Computed properties of CrAsCl (P-6m2)

This crystal was modelled from MoAsBr (P-6m2; itself made from MoS2 by substitution) by replacing Br by Cl, then replacing Mo by Cr.

We optimised the atoms and lattice with plane-wave rVV10 in our DFT code, keeping the symmetry. We then ran optB88-vdW+U (VASP; U = 3.25 eV on V d, U = 3.5 eV on Cr d) on the result.

Computing times, on virtual CPUs of a shared Intel Xeon (Granite Rapids) server
Method | k-points | One run
rVV10 (our DFT code) | 14×14×3 | 2.4 min on 2 CPUs
optB88-vdW+U (VASP) | 14×14×3 | not given
r2SCAN (our DFT code) | 14×14×3 | 3.7 min on 1 CPU
One run is the wall time to compute the 6-atom cell from scratch, at fixed geometry with those k-points, plus any analysis of its bands, orbitals and charges, which differs between methods.

The cell's proportions changed by 36% as it relaxed. A machine-learned potential finds that this structure, once disturbed, distorts and gains at least 96 meV per atom. The density of states is a broadened average over interpolated bands, and can be 20% or more from the value at the Fermi level itself. Bulk CrAsCl was computed with parallel spins. At its relaxed geometry under rVV10, the lower of two antiparallel starts ends about 30 meV per magnetic atom lower, so the moment, gap and stability given are not the ground state's. The geometry comes from the rVV10 functional, which tends to make lattice constants too large, by up to about 3%.

Property | Method and value
Formation energy (eV/atom) | rVV10 gives −0.314
Spin moment per atom (μB) | rVV10 gives 1.00, optB88-vdW+U gives 1.12
Volume per atom (Å³) | rVV10 gives 22.29
Density of states at E_F (states/eV per atom) | rVV10 gives 0.77, optB88-vdW+U gives 0.87

It has no band gap in rVV10, and the states at the Fermi level are mainly Cr d.

The crystal is hexagonal (P-6m2). Its primitive cell in extended XYZ format, in Å:
6
Lattice="3.6196 0 0 -1.8098 3.1347 0 0 0 11.7861" pbc="T T T"
As 1.81 1.045 4.589
As 1.81 1.045 7.197
Cl 0 2.09 1.549
Cl 0 2.09 10.238
Cr 1.81 1.045 0
Cr 0 2.09 5.893